Trigonal In4NI from first principles

In4NI was modelled from Bi4NI (P3m1; itself made from Bi2Se by substitution) by replacing Bi by In.

Structure relaxed by rev-vdW-DF2 in the program VASP.

Computing times, on virtual CPUs of a shared server
Method | k-points | One run
rev-vdW-DF2 (VASP) | 9×9×1 | 4.2 min on 12 CPUs
One run is the wall time to compute the 12-atom cell from scratch, at fixed geometry with those k-points, plus any analysis of its bands, orbitals and charges, which differs between methods.

A machine-learned potential finds that this structure, once disturbed, distorts and gains at least 100 meV per atom. The density of states is a broadened average over interpolated bands, and can be 20% or more from the value at the Fermi level itself. The formation energy's elemental references include the I2 molecule.

The crystal is trigonal (P3m1). Its primitive cell in extended XYZ format, in Å:
12
Lattice="3.6339 0 0 -1.8169 3.147 0 0 0 25.8457" pbc="T T T"
N 1.817 1.049 5.719
N 0 0 16.546
I 0 2.098 19.758
I 0 0 9.057
In 0 2.098 14.651
In 1.817 1.049 11.833
In 0 2.098 6.751
In 1.817 1.049 17.366
In 0 2.098 1.679
In 1.817 1.049 25.092
In 0 0 4.174
In 0 0 22.448

In rev-vdW-DF2 it is unstable against its elements.

Property | rev-vdW-DF2
Formation energy (eV/atom) | 0.045
Volume per atom (Å³) | 24.63
Density of states within 0.4 eV of E_F (states/eV per atom) | 0.37

It has no band gap in rev-vdW-DF2, and the states at the Fermi level are mainly In p and In s.